Relaxed structures: AlP

One point defect at a time was put into strained AlP: P-on-Al antisite; Cu interstitial. The perfect cell has 32 atoms. Its lattice was held, and the atoms relaxed.

A neutral P-on-Al antisite in AlP (Imm2), under +0.8% of biaxial strain in the (110) plane, 32-atom cell, relaxed in PBE (VASP):
{"group": "Fmm2", "cell": {"a": 15.5, "b": 15.697, "c": 11.099}, "sites": [["Al", "4a", 0, 0, 0.4996], ["Al", "8b", 0.25, 0.25, 0.0008], ["Al", "8c", 0, 0.2489, 0.4996], ["Al", "8d", 0.2497, 0, 0.0013], ["Al", "16e", 0.1243, 0.1257, 0.7499], ["Al", "16e", 0.1255, 0.1253, 0.2507], ["P", "4a", 0, 0, 0.0008], ["P", "8c", 0, 0.1245, 0.6237], ["P", "8c", 0, 0.1294, 0.1272], ["P", "8d", 0.1252, 0, 0.8725], ["P", "8d", 0.1256, 0, 0.3742], ["P", "16e", 0.1253, 0.25, 0.8748], ["P", "16e", 0.2498, 0.125, 0.6248]]}

A neutral Cu interstitial in AlP (Imm2), under +0.8% of biaxial strain in the (110) plane, 32-atom cell, relaxed in PBE (VASP):
{"group": "Fmm2", "cell": {"a": 15.5, "b": 15.697, "c": 11.099}, "sites": [["Al", "4a", 0, 0, 0.2468], ["Al", "4a", 0, 0, 0.7546], ["Al", "8b", 0.25, 0.25, 0.2507], ["Al", "8c", 0, 0.2471, 0.7478], ["Al", "8d", 0.2476, 0, 0.2533], ["Al", "16e", 0.125, 0.125, 0.0006], ["Al", "16e", 0.1268, 0.1271, 0.5005], ["Cu", "4a", 0, 0, 0.4969], ["P", "8c", 0, 0.1251, 0.8756], ["P", "8c", 0, 0.1265, 0.3733], ["P", "8d", 0.1253, 0, 0.1237], ["P", "8d", 0.1259, 0, 0.6257], ["P", "16e", 0.1254, 0.2494, 0.1247], ["P", "16e", 0.2495, 0.1254, 0.8744]]}
